Crystal record: FeCu (I41/amd)

FeCu was derived from NiCu (I41/amd; itself made from Ni by substitution) by replacing Ni by Fe.

VASP relaxed the cell in PBE, with PBE PAW potentials (Fe, Cu), a 500 eV cutoff, Gaussian smearing of 0.1 eV. A copy was also relaxed with the machine-learned potential MACE-MPA-0.

Computing times, on virtual CPUs of a shared server
Method | k-points | One run
PBE (VASP) | 13×13×13 | 3.6 min on 1 CPU
MACE-MPA-0 | n/a | under 1 s on 1 CPU
One run is the wall time to compute the 4-atom cell from scratch, at fixed geometry with those k-points, plus any analysis of its bands, orbitals and charges, which differs between methods.

The plasma energy is the unscreened one, from the bands' slopes on the Fermi surface, which was sampled on a fine grid of its own, and not on the k-mesh. It is not the plasmon's energy, which is shifted by transitions between bands. Among metals that have been measured, Drude fits to optical data mostly come within 10% of such values for simple and noble metals. They are up to about 40% lower for transition metals and their compounds, and lower still for strongly correlated ones. The mean over directions is a root mean square. Bulk FeCu was computed with parallel spins. At its relaxed geometry under PBE, the lower of two antiparallel starts ends about 55 meV per magnetic atom higher, and no other order was tried.

Property | PBE | MACE-MPA-0
Formation energy (eV/atom) | 0.168 | 0.161
Spin moment per atom (μB) | 1.22 | n/a
Volume per atom (Å³) | 11.82 | 11.93
Drude plasma energy (mean over directions), in eV | 5.67 | n/a

It has no band gap in PBE, and the states at the Fermi level are mainly Fe d. The force field EAM has no result, as it relaxes the crystal to another structure.

The measured saturation moment per atom is 1.162 μB (Jiang et al., 1994; on samples of about this composition whose sites are disordered; it includes the orbital moment), while PBE gives 1.22 μB. The measured formation enthalpy is 0.1347 eV/atom (Ma et al., 1993; on samples of about this composition whose sites are disordered; it is an enthalpy at finite temperature), while PBE gives 0.168 eV/atom. The measured ordered moment of Fe is 2.35 μB (Jiang et al., 1994; on samples of about this composition whose sites are disordered; it includes the orbital moment), while PBE gives 2.41 μB.

At 0 K, MACE-MPA-0 finds no imaginary vibration in a supercell of 32 atoms. In PBE it is unstable against its elements.

The crystal is tetragonal (I41/amd). Its primitive cell in extended XYZ format, in Å:
4
Lattice="-1.8409 1.8409 3.4876 1.8409 -1.8409 3.4876 1.8409 1.8409 -3.4876" pbc="T T T"
Fe 0 0 3.488
Fe 1.841 0 1.744
Cu 0 0 0
Cu 0 1.841 1.744